Relaxed structures: Pd2CuIn

In Pd2CuIn, every Pd atom was replaced by Ni, Ag or Au. Each began in the structure of Pd2CuIn, and the atoms and the lattice relaxed within its symmetry.

Pd2CuIn (I4/mmm), relaxed in N12 (VASP):
{"group": "I4/mmm", "cell": {"a": 4.098, "c": 7.236}, "sites": [["Cu", "2a", 0, 0, 0], ["In", "2b", 0, 0, 0.5], ["Pd", "4d", 0, 0.5, 0.25]]}

Pd2CuIn (I4/mmm), relaxed in r2SCAN+rVV10 (our DFT code):
{"group": "I4/mmm", "cell": {"a": 4.076, "c": 7.235}, "sites": [["Cu", "2a", 0, 0, 0], ["In", "2b", 0, 0, 0.5], ["Pd", "4d", 0, 0.5, 0.25]]}

Pd2CuIn (I4/mmm), relaxed in HSE12 (our DFT code):
{"group": "I4/mmm", "cell": {"a": 4.143, "c": 7.15}, "sites": [["Cu", "2a", 0, 0, 0], ["In", "2b", 0, 0, 0.5], ["Pd", "4d", 0, 0.5, 0.25]]}

Pd2CuIn (I4/mmm), relaxed in HSE06 (our DFT code):
{"group": "I4/mmm", "cell": {"a": 4.138, "c": 7.185}, "sites": [["Cu", "2a", 0, 0, 0], ["In", "2b", 0, 0, 0.5], ["Pd", "4d", 0, 0.5, 0.25]]}

Ni2CuIn (I4/mmm), relaxed in N12 (VASP):
{"group": "I4/mmm", "cell": {"a": 3.874, "c": 6.867}, "sites": [["Cu", "2a", 0, 0, 0], ["In", "2b", 0, 0, 0.5], ["Ni", "4d", 0, 0.5, 0.25]]}

Ni2CuIn (I4/mmm), relaxed in r2SCAN+rVV10 (our DFT code):
{"group": "I4/mmm", "cell": {"a": 3.853, "c": 6.871}, "sites": [["Cu", "2a", 0, 0, 0], ["In", "2b", 0, 0, 0.5], ["Ni", "4d", 0, 0.5, 0.25]]}

Ni2CuIn (I4/mmm), relaxed in HSE12 (our DFT code):
{"group": "I4/mmm", "cell": {"a": 3.938, "c": 6.7}, "sites": [["Cu", "2a", 0, 0, 0], ["In", "2b", 0, 0, 0.5], ["Ni", "4d", 0, 0.5, 0.25]]}

Ni2CuIn (I4/mmm), relaxed in HSE06 (our DFT code):
{"group": "I4/mmm", "cell": {"a": 3.93, "c": 6.763}, "sites": [["Cu", "2a", 0, 0, 0], ["In", "2b", 0, 0, 0.5], ["Ni", "4d", 0, 0.5, 0.25]]}

Ag2CuIn (I4/mmm), relaxed in PBEsol (our DFT code):
{"group": "I4/mmm", "cell": {"a": 4.008, "c": 8.175}, "sites": [["Ag", "4d", 0, 0.5, 0.25], ["Cu", "2a", 0, 0, 0], ["In", "2b", 0, 0, 0.5]]}

Ag2CuIn (I4/mmm), relaxed in r2SCAN+rVV10 (our DFT code):
{"group": "I4/mmm", "cell": {"a": 4.014, "c": 8.24}, "sites": [["Ag", "4d", 0, 0.5, 0.25], ["Cu", "2a", 0, 0, 0], ["In", "2b", 0, 0, 0.5]]}

Ag2CuIn (I4/mmm), relaxed in HSE06 (our DFT code):
{"group": "I4/mmm", "cell": {"a": 4.08, "c": 8.301}, "sites": [["Ag", "4d", 0, 0.5, 0.25], ["Cu", "2a", 0, 0, 0], ["In", "2b", 0, 0, 0.5]]}

Au2CuIn (I4/mmm), relaxed in r2SCAN+rVV10 (our DFT code):
{"group": "I4/mmm", "cell": {"a": 4.202, "c": 7.565}, "sites": [["Au", "4d", 0, 0.5, 0.25], ["Cu", "2a", 0, 0, 0], ["In", "2b", 0, 0, 0.5]]}

Ag2CuIn (I4/mmm), held on the lattice of Pd2CuIn, relaxed in r2SCAN (our DFT code):
{"group": "I4/mmm", "cell": {"a": 4.095, "c": 7.263}, "sites": [["Ag", "4d", 0, 0.5, 0.25], ["Cu", "2a", 0, 0, 0], ["In", "2b", 0, 0, 0.5]]}

Ag2CuIn (I4/mmm), held on the lattice of Pd2CuIn, relaxed in PBEsol (our DFT code):
{"group": "I4/mmm", "cell": {"a": 4.06, "c": 7.25}, "sites": [["Ag", "4d", 0, 0.5, 0.25], ["Cu", "2a", 0, 0, 0], ["In", "2b", 0, 0, 0.5]]}

Ag2CuIn (I4/mmm), held on the lattice of Pd2CuIn, relaxed in r2SCAN+rVV10 (our DFT code):
{"group": "I4/mmm", "cell": {"a": 4.076, "c": 7.234}, "sites": [["Ag", "4d", 0, 0.5, 0.25], ["Cu", "2a", 0, 0, 0], ["In", "2b", 0, 0, 0.5]]}

Ag2CuIn (I4/mmm), held on the lattice of Pd2CuIn, relaxed in HSE06 (our DFT code):
{"group": "I4/mmm", "cell": {"a": 4.138, "c": 7.185}, "sites": [["Ag", "4d", 0, 0.5, 0.25], ["Cu", "2a", 0, 0, 0], ["In", "2b", 0, 0, 0.5]]}
